Relaxed structures: La2Co2PbGe3Si2

The Pb and Ge atoms of La2Co2PbGe3Si2 were arranged in different patterns on the sites that they share. All patterns used one cell of 20 atoms with 8 of these sites, and the atoms and the lattice relaxed.

La2Co2PbGe3Si2 (Iba2), relaxed in PBEsol:
{"group": "Iba2", "cell": {"a": 6.179, "b": 12.328, "c": 9.841}, "sites": [["Co", "8c", 0.2262, 0.133, 0.3912], ["Ge", "4a", 0, 0, 0.494], ["Ge", "8c", 0.0218, 0.2475, 0.9944], ["La", "8c", 0.2417, 0.1291, 0.7332], ["Pb", "4b", 0, 0.5, 0.4877], ["Si", "8c", 0.2463, 0.127, 0.1694]]}

La2Co2PbGe3Si2 (Cm), relaxed in PBEsol:
{"group": "Cm", "cell": {"a": 11.602, "b": 12.325, "c": 6.173, "beta": 122.04}, "sites": [["Co", "2a", 0.0921, 0.5, 0.8288], ["Co", "2a", 0.1074, 0, 0.8916], ["Co", "4b", 0.0985, 0.2604, 0.3262], ["Ge", "4b", 0.4941, 0.1234, 0.9773], ["Ge", "4b", 0.4948, 0.373, 0.9971], ["Ge", "4b", 0.4962, 0.1215, 0.4809], ["La", "2a", 0.2478, 0.5, 0.4948], ["La", "2a", 0.2614, 0, 0.4926], ["La", "4b", 0.2562, 0.2502, 0.0058], ["Pb", "4b", 0.0021, 0.1273, 0.5034], ["Si", "2a", 0.3146, 0.5, 0.0485], ["Si", "2a", 0.3287, 0, 0.0687], ["Si", "4b", 0.3198, 0.247, 0.5723]]}

La2Co2PbGe3Si2 (Ima2), relaxed in PBEsol:
{"group": "Ima2", "cell": {"a": 6.174, "b": 12.338, "c": 9.826}, "sites": [["Co", "4b", 0.25, 0.1439, 0.3824], ["Co", "4b", 0.25, 0.6227, 0.3983], ["Ge", "4a", 0, 0, 0.9942], ["Ge", "8c", 0.0012, 0.7456, 0.4942], ["La", "4b", 0.25, 0.1292, 0.7419], ["La", "4b", 0.25, 0.6281, 0.7272], ["Pb", "4a", 0, 0, 0.4889], ["Si", "4b", 0.25, 0.1248, 0.1607], ["Si", "4b", 0.25, 0.6303, 0.1762]]}
